HfNbCN (P4mm)

The starting structure is that of NbN (Fm-3m), with 1/2 of the Nb replaced by Hf and 1/2 of the N replaced by C in one ordered arrangement.

We optimised the atoms and lattice with plane-wave r2SCAN in our DFT code, keeping the symmetry. For comparison we relaxed it with PBEsol (our DFT code), the machine-learned potential MACE-MPA-0 and the hybrid HSE06 (our DFT code).

Computing times, on virtual CPUs of a shared AMD EPYC server
Method | k-points | One run
r2SCAN (our DFT code) | 9×9×2 | 1.7 min on 1 CPU
r2SCAN (VASP) | 9×9×2 | not given
PBEsol (our DFT code) | 9×9×2 | 51 s on 1 CPU
r2SCAN+D3(BJ)-ATM (our DFT code) | 9×9×2 | 72 s on 1 CPU
HSE06 (our DFT code) | 9×9×2 | 88 s on 8 CPUs
MACE-MPA-0 | n/a | under 1 s on 1 CPU
One run is the wall time to compute the 16-atom cell from scratch, at fixed geometry with those k-points, plus any analysis of its bands, orbitals and charges, which differs between methods.

The formation energy's elemental references include diamond-cubic C. HSE06 tends to make a metal's bands too wide and its moments too large, so a GGA is often nearer to measurement. The density of states is a broadened average over interpolated bands, and can be 20% or more from the value at the Fermi level itself.

data_HfNbCN
_symmetry_space_group_name_H-M 'P4mm'
_symmetry_Int_Tables_number 99
_cell_length_a 3.187
_cell_length_b 3.187
_cell_length_c 18.145
_cell_angle_alpha 90
_cell_angle_beta 90
_cell_angle_gamma 90
loop_
_atom_site_label
_atom_site_fract_x
_atom_site_fract_y
_atom_site_fract_z
C1 0 0 0.2481
C2 0 0 0.4991
C3 0 0 0.7517
C4 0.5 0.5 0.8779
N1 0 0 0.0023
N2 0.5 0.5 0.1219
N3 0.5 0.5 0.3718
N4 0.5 0.5 0.6267
Nb1 0 0 0.1277
Nb2 0.5 0.5 0.2428
Nb3 0.5 0.5 0.7569
Nb4 0.5 0.5 0.998
Hf1 0 0 0.3716
Hf2 0.5 0.5 0.4993
Hf3 0 0 0.6265
Hf4 0 0 0.8779

At 0 K, PBEsol finds no imaginary vibration at the zone centre, though MACE-MPA-0 finds it unstable against strain.

Formation energy (eV/atom): r2SCAN gives −1.230, PBEsol gives −1.186, MACE-MPA-0 gives −1.117, HSE06 gives −1.155
Bulk modulus (GPa): PBEsol gives 291
Density of states within 0.4 eV of E_F (states/eV per atom): r2SCAN gives 0.34, PBEsol gives 0.34, HSE06 gives 0.28
Shear modulus (GPa): PBEsol gives 179